Relaxed structures: Sr3Bi2

In Sr3Bi2, one Bi atom in 12 was replaced by Ge, As or Sn. All runs used one cell of 30 atoms, in which the atoms and the lattice relaxed.

Sr3Bi2 (P-3m1), relaxed in r2SCAN+D3(BJ):
{"group": "P-3m1", "cell": {"a": 5.622, "c": 7.294}, "sites": [["Bi", "2d", "1/3", "2/3", 0.2131], ["Sr", "1a", 0, 0, 0], ["Sr", "2d", "1/3", "2/3", 0.6833]]}

Sr3Bi2 (P-3m1), relaxed in r2SCAN0:
{"group": "P-3m1", "cell": {"a": 5.611, "c": 7.456}, "sites": [["Bi", "2d", "1/3", "2/3", 0.2153], ["Sr", "1a", 0, 0, 0], ["Sr", "2d", "1/3", "2/3", 0.6793]]}

Ge substituting for Bi in Sr3Bi2 (P-3m1), 1 in 12, spin-polarized, relaxed in r2SCAN:
{"group": "P31m", "cell": {"a": 9.746, "c": 14.731}, "sites": [["Bi", "1a", 0, 0, 0.1053], ["Bi", "2b", "1/3", "2/3", 0.1094], ["Bi", "2b", "1/3", "2/3", 0.6055], ["Bi", "3c", 0, 0.3286, 0.3959], ["Bi", "3c", 0, 0.3322, 0.8914], ["Ge", "1a", 0, 0, 0.6115], ["Sr", "1a", 0, 0, 0.3359], ["Sr", "1a", 0, 0, 0.8296], ["Sr", "2b", "1/3", "2/3", 0.3465], ["Sr", "2b", "1/3", "2/3", 0.8375], ["Sr", "3c", 0, 0.3255, 0.6556], ["Sr", "3c", 0, 0.334, 0.1601], ["Sr", "3c", 0, 0.6685, 0.9985], ["Sr", "3c", 0, 0.672, 0.5052]]}

Ge substituting for Bi in Sr3Bi2 (P-3m1), 1 in 12, spin-polarized, relaxed in PBEsol (doubtful):
{"group": "P31m", "cell": {"a": 9.723, "c": 14.164}, "sites": [["Bi", "1a", 0, 0, 0.106], ["Bi", "2b", "1/3", "2/3", 0.1049], ["Bi", "2b", "1/3", "2/3", 0.6046], ["Bi", "3c", 0, 0.3321, 0.8951], ["Bi", "3c", 0, 0.3331, 0.3966], ["Ge", "1a", 0, 0, 0.6032], ["Sr", "1a", 0, 0, 0.3483], ["Sr", "1a", 0, 0, 0.8284], ["Sr", "2b", "1/3", "2/3", 0.3472], ["Sr", "2b", "1/3", "2/3", 0.8415], ["Sr", "3c", 0, 0.322, 0.653], ["Sr", "3c", 0, 0.3338, 0.1573], ["Sr", "3c", 0, 0.6701, 0.9986], ["Sr", "3c", 0, 0.6716, 0.5053]]}

Ge substituting for Bi in Sr3Bi2 (P-3m1), 1 in 12, spin-polarized, relaxed in r2SCAN+D3(BJ):
{"group": "P31m", "cell": {"a": 9.718, "c": 14.474}, "sites": [["Bi", "1a", 0, 0, 0.1051], ["Bi", "2b", "1/3", "2/3", 0.1083], ["Bi", "2b", "1/3", "2/3", 0.6057], ["Bi", "3c", 0, 0.3294, 0.3959], ["Bi", "3c", 0, 0.332, 0.8923], ["Ge", "1a", 0, 0, 0.6098], ["Sr", "1a", 0, 0, 0.3387], ["Sr", "1a", 0, 0, 0.83], ["Sr", "2b", "1/3", "2/3", 0.3469], ["Sr", "2b", "1/3", "2/3", 0.8396], ["Sr", "3c", 0, 0.3249, 0.6547], ["Sr", "3c", 0, 0.3339, 0.1586], ["Sr", "3c", 0, 0.6689, 0.9985], ["Sr", "3c", 0, 0.6715, 0.5053]]}

Ge substituting for Bi in Sr3Bi2 (P-3m1), 1 in 12, spin-polarized, relaxed in HSE06:
{"group": "P31m", "cell": {"a": 9.745, "c": 14.725}, "sites": [["Bi", "1a", 0, 0, 0.104], ["Bi", "2b", "1/3", "2/3", 0.1085], ["Bi", "2b", "1/3", "2/3", 0.6047], ["Bi", "3c", 0, 0.3284, 0.3965], ["Bi", "3c", 0, 0.3323, 0.8923], ["Ge", "1a", 0, 0, 0.6113], ["Sr", "1a", 0, 0, 0.3349], ["Sr", "1a", 0, 0, 0.8309], ["Sr", "2b", "1/3", "2/3", 0.3459], ["Sr", "2b", "1/3", "2/3", 0.837], ["Sr", "3c", 0, 0.3258, 0.6562], ["Sr", "3c", 0, 0.334, 0.1604], ["Sr", "3c", 0, 0.668, 0.9985], ["Sr", "3c", 0, 0.6713, 0.505]]}

Ge substituting for Bi in Sr3Bi2 (P-3m1), 1 in 12, spin-polarized, relaxed in r2SCAN0:
{"group": "P31m", "cell": {"a": 9.706, "c": 14.787}, "sites": [["Bi", "1a", 0, 0, 0.1048], ["Bi", "2b", "1/3", "2/3", 0.11], ["Bi", "2b", "1/3", "2/3", 0.6056], ["Bi", "3c", 0, 0.3278, 0.3958], ["Bi", "3c", 0, 0.3323, 0.8908], ["Ge", "1a", 0, 0, 0.6133], ["Sr", "1a", 0, 0, 0.3335], ["Sr", "1a", 0, 0, 0.8308], ["Sr", "2b", "1/3", "2/3", 0.346], ["Sr", "2b", "1/3", "2/3", 0.8365], ["Sr", "3c", 0, 0.3265, 0.6562], ["Sr", "3c", 0, 0.334, 0.1608], ["Sr", "3c", 0, 0.6678, 0.9985], ["Sr", "3c", 0, 0.6711, 0.505]]}

As substituting for Bi in Sr3Bi2 (P-3m1), 1 in 12, relaxed in r2SCAN:
{"group": "P31m", "cell": {"a": 9.636, "c": 15.1}, "sites": [["As", "1a", 0, 0, 0.6156], ["Bi", "1a", 0, 0, 0.1082], ["Bi", "2b", "1/3", "2/3", 0.1103], ["Bi", "2b", "1/3", "2/3", 0.606], ["Bi", "3c", 0, 0.331, 0.3958], ["Bi", "3c", 0, 0.3326, 0.8892], ["Sr", "1a", 0, 0, 0.3353], ["Sr", "1a", 0, 0, 0.8289], ["Sr", "2b", "1/3", "2/3", 0.3425], ["Sr", "2b", "1/3", "2/3", 0.8329], ["Sr", "3c", 0, 0.3208, 0.6577], ["Sr", "3c", 0, 0.3338, 0.1646], ["Sr", "3c", 0, 0.6676, 0.9985], ["Sr", "3c", 0, 0.6746, 0.5036]]}

As substituting for Bi in Sr3Bi2 (P-3m1), 1 in 12, relaxed in PBEsol:
{"group": "P31m", "cell": {"a": 9.668, "c": 14.302}, "sites": [["As", "1a", 0, 0, 0.6087], ["Bi", "1a", 0, 0, 0.1058], ["Bi", "2b", "1/3", "2/3", 0.1049], ["Bi", "2b", "1/3", "2/3", 0.604], ["Bi", "3c", 0, 0.332, 0.8935], ["Bi", "3c", 0, 0.3328, 0.3979], ["Sr", "1a", 0, 0, 0.3449], ["Sr", "1a", 0, 0, 0.8321], ["Sr", "2b", "1/3", "2/3", 0.3445], ["Sr", "2b", "1/3", "2/3", 0.8397], ["Sr", "3c", 0, 0.3209, 0.6544], ["Sr", "3c", 0, 0.3332, 0.1589], ["Sr", "3c", 0, 0.6686, 0.9987], ["Sr", "3c", 0, 0.6721, 0.5038]]}

As substituting for Bi in Sr3Bi2 (P-3m1), 1 in 12, relaxed in r2SCAN+D3(BJ):
{"group": "P31m", "cell": {"a": 9.655, "c": 14.624}, "sites": [["As", "1a", 0, 0, 0.6118], ["Bi", "1a", 0, 0, 0.1078], ["Bi", "2b", "1/3", "2/3", 0.1079], ["Bi", "2b", "1/3", "2/3", 0.606], ["Bi", "3c", 0, 0.332, 0.8909], ["Bi", "3c", 0, 0.332, 0.3963], ["Sr", "1a", 0, 0, 0.3411], ["Sr", "1a", 0, 0, 0.8307], ["Sr", "2b", "1/3", "2/3", 0.3441], ["Sr", "2b", "1/3", "2/3", 0.8376], ["Sr", "3c", 0, 0.3211, 0.6554], ["Sr", "3c", 0, 0.3336, 0.1609], ["Sr", "3c", 0, 0.6685, 0.9987], ["Sr", "3c", 0, 0.6729, 0.5038]]}

As substituting for Bi in Sr3Bi2 (P-3m1), 1 in 12, relaxed in HSE06:
{"group": "P31m", "cell": {"a": 9.649, "c": 15.021}, "sites": [["As", "1a", 0, 0, 0.615], ["Bi", "1a", 0, 0, 0.1072], ["Bi", "2b", "1/3", "2/3", 0.1093], ["Bi", "2b", "1/3", "2/3", 0.6052], ["Bi", "3c", 0, 0.3311, 0.3964], ["Bi", "3c", 0, 0.3327, 0.8902], ["Sr", "1a", 0, 0, 0.3358], ["Sr", "1a", 0, 0, 0.8297], ["Sr", "2b", "1/3", "2/3", 0.3427], ["Sr", "2b", "1/3", "2/3", 0.8334], ["Sr", "3c", 0, 0.3209, 0.6576], ["Sr", "3c", 0, 0.3338, 0.164], ["Sr", "3c", 0, 0.6675, 0.9985], ["Sr", "3c", 0, 0.6745, 0.5036]]}

As substituting for Bi in Sr3Bi2 (P-3m1), 1 in 12, relaxed in r2SCAN0:
{"group": "P31m", "cell": {"a": 9.585, "c": 15.205}, "sites": [["As", "1a", 0, 0, 0.6163], ["Bi", "1a", 0, 0, 0.1087], ["Bi", "2b", "1/3", "2/3", 0.1113], ["Bi", "2b", "1/3", "2/3", 0.6064], ["Bi", "3c", 0, 0.3307, 0.3953], ["Bi", "3c", 0, 0.3327, 0.8884], ["Sr", "1a", 0, 0, 0.334], ["Sr", "1a", 0, 0, 0.8283], ["Sr", "2b", "1/3", "2/3", 0.3419], ["Sr", "2b", "1/3", "2/3", 0.8314], ["Sr", "3c", 0, 0.3209, 0.6586], ["Sr", "3c", 0, 0.3339, 0.1659], ["Sr", "3c", 0, 0.6673, 0.9985], ["Sr", "3c", 0, 0.6746, 0.5035]]}

Sn substituting for Bi in Sr3Bi2 (P-3m1), 1 in 12, spin-polarized, relaxed in r2SCAN:
{"group": "P31m", "cell": {"a": 9.808, "c": 14.664}, "sites": [["Bi", "1a", 0, 0, 0.1048], ["Bi", "2b", "1/3", "2/3", 0.1083], ["Bi", "2b", "1/3", "2/3", 0.6058], ["Bi", "3c", 0, 0.3299, 0.3937], ["Bi", "3c", 0, 0.3332, 0.8933], ["Sn", "1a", 0, 0, 0.6072], ["Sr", "1a", 0, 0, 0.3377], ["Sr", "1a", 0, 0, 0.8379], ["Sr", "2b", "1/3", "2/3", 0.3452], ["Sr", "2b", "1/3", "2/3", 0.8404], ["Sr", "3c", 0, 0.3325, 0.657], ["Sr", "3c", 0, 0.3338, 0.158], ["Sr", "3c", 0, 0.6671, 0.9994], ["Sr", "3c", 0, 0.6681, 0.5028]]}

Sn substituting for Bi in Sr3Bi2 (P-3m1), 1 in 12, spin-polarized, relaxed in PBEsol (doubtful):
{"group": "P31m", "cell": {"a": 9.764, "c": 14.193}, "sites": [["Bi", "1a", 0, 0, 0.1037], ["Bi", "2b", "1/3", "2/3", 0.1049], ["Bi", "2b", "1/3", "2/3", 0.6043], ["Bi", "3c", 0, 0.3324, 0.3953], ["Bi", "3c", 0, 0.3332, 0.8964], ["Sn", "1a", 0, 0, 0.602], ["Sr", "1a", 0, 0, 0.3439], ["Sr", "1a", 0, 0, 0.8369], ["Sr", "2b", "1/3", "2/3", 0.3463], ["Sr", "2b", "1/3", "2/3", 0.8427], ["Sr", "3c", 0, 0.3302, 0.6552], ["Sr", "3c", 0, 0.3339, 0.1565], ["Sr", "3c", 0, 0.6682, 0.5028], ["Sr", "3c", 0, 0.6682, 0.9994]]}

Sn substituting for Bi in Sr3Bi2 (P-3m1), 1 in 12, spin-polarized, relaxed in r2SCAN+D3(BJ):
{"group": "P31m", "cell": {"a": 9.77, "c": 14.456}, "sites": [["Bi", "1a", 0, 0, 0.1043], ["Bi", "2b", "1/3", "2/3", 0.1077], ["Bi", "2b", "1/3", "2/3", 0.6057], ["Bi", "3c", 0, 0.33, 0.3941], ["Bi", "3c", 0, 0.3332, 0.8939], ["Sn", "1a", 0, 0, 0.6065], ["Sr", "1a", 0, 0, 0.3386], ["Sr", "1a", 0, 0, 0.8383], ["Sr", "2b", "1/3", "2/3", 0.3457], ["Sr", "2b", "1/3", "2/3", 0.8416], ["Sr", "3c", 0, 0.3323, 0.6564], ["Sr", "3c", 0, 0.3338, 0.1571], ["Sr", "3c", 0, 0.6673, 0.9994], ["Sr", "3c", 0, 0.6677, 0.5028]]}

Sn substituting for Bi in Sr3Bi2 (P-3m1), 1 in 12, spin-polarized, relaxed in HSE06:
{"group": "P31m", "cell": {"a": 9.806, "c": 14.667}, "sites": [["Bi", "1a", 0, 0, 0.1032], ["Bi", "2b", "1/3", "2/3", 0.1075], ["Bi", "2b", "1/3", "2/3", 0.605], ["Bi", "3c", 0, 0.3293, 0.3946], ["Bi", "3c", 0, 0.3333, 0.8941], ["Sn", "1a", 0, 0, 0.607], ["Sr", "1a", 0, 0, 0.3359], ["Sr", "1a", 0, 0, 0.8389], ["Sr", "2b", "1/3", "2/3", 0.3446], ["Sr", "2b", "1/3", "2/3", 0.8399], ["Sr", "3c", 0, 0.3328, 0.6576], ["Sr", "3c", 0, 0.3338, 0.1584], ["Sr", "3c", 0, 0.6666, 0.9994], ["Sr", "3c", 0, 0.6674, 0.5028]]}

Sn substituting for Bi in Sr3Bi2 (P-3m1), 1 in 12, spin-polarized, relaxed in r2SCAN0:
{"group": "P31m", "cell": {"a": 9.772, "c": 14.696}, "sites": [["Bi", "1a", 0, 0, 0.1038], ["Bi", "2b", "1/3", "2/3", 0.1087], ["Bi", "2b", "1/3", "2/3", 0.6059], ["Bi", "3c", 0, 0.3289, 0.3937], ["Bi", "3c", 0, 0.3334, 0.8928], ["Sn", "1a", 0, 0, 0.6092], ["Sr", "1a", 0, 0, 0.3351], ["Sr", "1a", 0, 0, 0.8398], ["Sr", "2b", "1/3", "2/3", 0.3448], ["Sr", "2b", "1/3", "2/3", 0.8398], ["Sr", "3c", 0, 0.3337, 0.6575], ["Sr", "3c", 0, 0.3337, 0.1584], ["Sr", "3c", 0, 0.6663, 0.9994], ["Sr", "3c", 0, 0.6674, 0.5028]]}
